Relaxed structures: Ta6Ni7

Films of Ta6Ni7 with (10-11) faces were cut to different thicknesses. Each has the bulk's composition, and bare surfaces. The in-plane lattice was held at the bulk's, and all atoms relaxed.

Ta6Ni7 (R-3m), relaxed in r2SCAN+rVV10:
{"group": "R-3m", "cell": {"a": 4.813, "c": 26.199}, "sites": [["Ni", "3a", 0, 0, 0], ["Ni", "18h", 0.0011, 0.5005, 0.5909], ["Ta", "6c", 0, 0, 0.1688], ["Ta", "6c", 0, 0, 0.3435], ["Ta", "6c", 0, 0, 0.4503]]}

The (10-11) surface of Ta6Ni7 (R-3m), 4.1 Å film, relaxed in r2SCAN:
13
Lattice="4.8276 0 0 -2.4138 8.8698 0 0 0 16.7031" pbc="T T F"
Ni 0 6.301 6.716
Ta 2.414 5.311 6.77
Ta 2.414 8.13 7.119
Ta 0 3.89 7.718
Ni 1.19 1.429 7.953
Ni 3.638 1.429 7.953
Ni 0 8.213 8.352
Ni -1.224 6.126 8.75
Ni 1.224 6.126 8.75
Ta 2.414 3.666 8.985
Ta 2.414 8.295 9.584
Ta 0 2.245 9.933
Ni 2.414 1.255 9.988

The (10-11) surface of Ta6Ni7 (R-3m), 4.1 Å film, relaxed in PBEsol:
13
Lattice="4.8072 0 0 -2.4036 8.8308 0 0 0 16.7031" pbc="T T F"
Ni 0 6.289 6.73
Ta 2.404 5.278 6.78
Ta 2.404 8.064 7.12
Ta 0 3.873 7.709
Ni 1.185 1.428 7.936
Ni 3.622 1.428 7.936
Ni 0 8.177 8.352
Ni -1.218 6.094 8.767
Ni 1.218 6.094 8.767
Ta 2.404 3.649 8.994
Ta 2.404 8.29 9.583
Ta 0 2.245 9.923
Ni 2.404 1.233 9.973

The (10-11) surface of Ta6Ni7 (R-3m), 4.1 Å film, relaxed in r2SCAN+rVV10:
13
Lattice="4.8129 0 0 -2.4064 8.8437 0 0 0 16.7031" pbc="T T F"
Ni 0 6.291 6.72
Ta 2.406 5.293 6.769
Ta 2.406 8.108 7.117
Ta 0 3.875 7.711
Ni 1.187 1.428 7.95
Ni 3.625 1.428 7.95
Ni 0 8.189 8.352
Ni -1.219 6.106 8.753
Ni 1.219 6.106 8.753
Ta 2.406 3.659 8.992
Ta 2.406 8.269 9.586
Ta 0 2.24 9.934
Ni 2.406 1.242 9.984

The (10-11) surface of Ta6Ni7 (R-3m), 8.2 Å film, relaxed in r2SCAN:
26
Lattice="4.8276 0 0 -2.4138 8.8698 0 0 0 20.8147" pbc="T T F"
Ta 2.414 5.318 6.676
Ni 0 6.313 6.688
Ta 2.414 8.068 7.158
Ta 0 3.873 7.677
Ni 1.183 1.46 8.01
Ni 3.644 1.46 8.01
Ni 0 8.23 8.239
Ni -1.208 6.146 8.744
Ni 1.208 6.146 8.744
Ta 2.414 3.677 9.011
Ta 2.414 8.313 9.817
Ni 2.414 1.069 10.015
Ta 0 2.171 10.175
Ta 0 4.728 10.64
Ni 2.414 5.83 10.8
Ta 0 7.455 10.997
Ta 2.414 3.221 11.803
Ni 1.208 0.752 12.07
Ni 3.62 0.752 12.07
Ni 2.414 7.539 12.576
Ni -1.183 5.438 12.805
Ni 1.183 5.438 12.805
Ta 0 3.025 13.137
Ta 0 7.7 13.657
Ni 0 0.585 14.127
Ta 2.414 1.581 14.139

The (10-11) surface of Ta6Ni7 (R-3m), 8.2 Å film, relaxed in PBEsol:
26
Lattice="4.8072 0 0 -2.4036 8.8308 0 0 0 20.8147" pbc="T T F"
Ta 2.404 5.282 6.694
Ni 0 6.29 6.697
Ta 2.404 8.02 7.178
Ta 0 3.86 7.691
Ni 1.179 1.457 8.007
Ni 3.629 1.457 8.007
Ni 0 8.195 8.25
Ni -1.203 6.117 8.752
Ni 1.203 6.117 8.752
Ta 2.404 3.657 9.021
Ta 2.404 8.284 9.835
Ni 2.404 1.065 10.013
Ta 0 2.162 10.17
Ta 0 4.706 10.644
Ni 2.404 5.803 10.801
Ta 0 7.415 10.98
Ta 2.404 3.211 11.794
Ni 1.203 0.751 12.063
Ni 3.604 0.751 12.063
Ni 2.404 7.504 12.565
Ni -1.179 5.411 12.808
Ni 1.179 5.411 12.808
Ta 0 3.008 13.123
Ta 0 7.679 13.637
Ni 0 0.578 14.117
Ta 2.404 1.586 14.12

The (10-11) surface of Ta6Ni7 (R-3m), 8.2 Å film, relaxed in r2SCAN+rVV10:
26
Lattice="4.8129 0 0 -2.4064 8.8437 0 0 0 20.8147" pbc="T T F"
Ta 2.406 5.297 6.678
Ni 0 6.301 6.697
Ta 2.406 8.045 7.162
Ta 0 3.862 7.681
Ni 1.181 1.456 8.013
Ni 3.632 1.456 8.013
Ni 0 8.206 8.247
Ni -1.204 6.128 8.749
Ni 1.204 6.128 8.749
Ta 2.406 3.669 9.017
Ta 2.406 8.292 9.822
Ni 2.406 1.065 10.016
Ta 0 2.165 10.174
Ta 0 4.713 10.641
Ni 2.406 5.813 10.799
Ta 0 7.43 10.992
Ta 2.406 3.21 11.797
Ni 1.204 0.75 12.066
Ni 3.609 0.75 12.066
Ni 2.406 7.516 12.568
Ni -1.181 5.422 12.802
Ni 1.181 5.422 12.802
Ta 0 3.016 13.133
Ta 0 7.677 13.652
Ni 0 0.577 14.118
Ta 2.406 1.581 14.136

The (10-11) surface of Ta6Ni7 (R-3m), 12.3 Å film, relaxed in r2SCAN:
39
Lattice="4.8276 0 0 -2.4138 8.8698 0 0 0 24.9263" pbc="T T F"
Ta 2.414 5.317 6.667
Ni 0 6.313 6.682
Ta 2.414 8.071 7.14
Ta 0 3.865 7.672
Ni 1.184 1.445 8.016
Ni 3.643 1.445 8.016
Ni 0 8.218 8.246
Ni -1.212 6.145 8.74
Ni 1.212 6.145 8.74
Ta 2.414 3.682 8.973
Ta 2.414 8.324 9.778
Ni 2.414 1.069 10.026
Ta 0 2.183 10.183
Ta 0 4.734 10.617
Ni 2.414 5.81 10.786
Ta 0 7.494 11.026
Ta 2.414 3.184 11.748
Ni 1.203 0.761 12.092
Ni 3.625 0.761 12.092
Ni 2.414 7.556 12.463
Ni -1.211 5.481 12.834
Ni 1.211 5.481 12.834
Ta 0 3.057 13.178
Ta 0 7.617 13.901
Ni 0 0.431 14.14
Ta 2.414 1.508 14.309
Ta 2.414 4.059 14.743
Ni 0 5.172 14.9
Ta 2.414 6.787 15.148
Ta 0 2.56 15.953
Ni 1.202 0.097 16.187
Ni 3.625 0.097 16.187
Ni 0 6.893 16.68
Ni -1.23 4.797 16.91
Ni 1.23 4.797 16.91
Ta 2.414 2.376 17.254
Ta 2.414 7.041 17.786
Ni 0 8.799 18.245
Ta 0 0.925 18.26

The (10-11) surface of Ta6Ni7 (R-3m), 12.3 Å film, relaxed in PBEsol:
39
Lattice="4.8072 0 0 -2.4036 8.8308 0 0 0 24.9263" pbc="T T F"
Ta 2.404 5.286 6.691
Ni 0 6.291 6.699
Ta 2.404 8.025 7.166
Ta 0 3.852 7.694
Ni 1.179 1.443 8.022
Ni 3.628 1.443 8.022
Ni 0 8.184 8.264
Ni -1.206 6.117 8.755
Ni 1.206 6.117 8.755
Ta 2.404 3.664 8.992
Ta 2.404 8.29 9.801
Ni 2.404 1.066 10.031
Ta 0 2.174 10.188
Ta 0 4.714 10.629
Ni 2.404 5.783 10.793
Ta 0 7.453 11.033
Ta 2.404 3.173 11.751
Ni 1.199 0.762 12.089
Ni 3.608 0.762 12.089
Ni 2.404 7.522 12.463
Ni -1.204 5.453 12.837
Ni 1.204 5.453 12.837
Ta 0 3.041 13.176
Ta 0 7.591 13.894
Ni 0 0.431 14.133
Ta 2.404 1.5 14.297
Ta 2.404 4.041 14.738
Ni 0 5.148 14.895
Ta 2.404 6.754 15.126
Ta 0 2.55 15.935
Ni 1.197 0.097 16.171
Ni 3.61 0.097 16.171
Ni 0 6.86 16.662
Ni -1.225 4.771 16.904
Ni 1.225 4.771 16.904
Ta 2.404 2.362 17.232
Ta 2.404 7.02 17.76
Ta 0 0.928 18.236
Ni 0 8.753 18.227

The (10-11) surface of Ta6Ni7 (R-3m), 12.3 Å film, relaxed in r2SCAN+rVV10:
39
Lattice="4.8129 0 0 -2.4064 8.8437 0 0 0 24.9263" pbc="T T F"
Ta 2.406 5.298 6.675
Ni 0 6.301 6.697
Ta 2.406 8.048 7.149
Ta 0 3.853 7.683
Ni 1.182 1.441 8.026
Ni 3.631 1.441 8.026
Ni 0 8.194 8.26
Ni -1.208 6.127 8.75
Ni 1.208 6.127 8.75
Ta 2.406 3.673 8.985
Ta 2.406 8.301 9.787
Ni 2.406 1.066 10.032
Ta 0 2.176 10.189
Ta 0 4.72 10.624
Ni 2.406 5.794 10.791
Ta 0 7.469 11.03
Ta 2.406 3.176 11.75
Ni 1.199 0.758 12.093
Ni 3.614 0.758 12.093
Ni 2.406 7.533 12.463
Ni -1.207 5.466 12.833
Ni 1.207 5.466 12.833
Ta 0 3.047 13.176
Ta 0 7.598 13.896
Ni 0 0.429 14.135
Ta 2.406 1.503 14.303
Ta 2.406 4.047 14.737
Ni 0 5.157 14.894
Ta 2.406 6.766 15.139
Ta 0 2.551 15.941
Ni 1.199 0.096 16.176
Ni 3.614 0.096 16.176
Ni 0 6.872 16.666
Ni -1.225 4.782 16.901
Ni 1.225 4.782 16.901
Ta 2.406 2.37 17.244
Ta 2.406 7.019 17.777
Ni 0 8.766 18.23
Ta 0 0.925 18.251
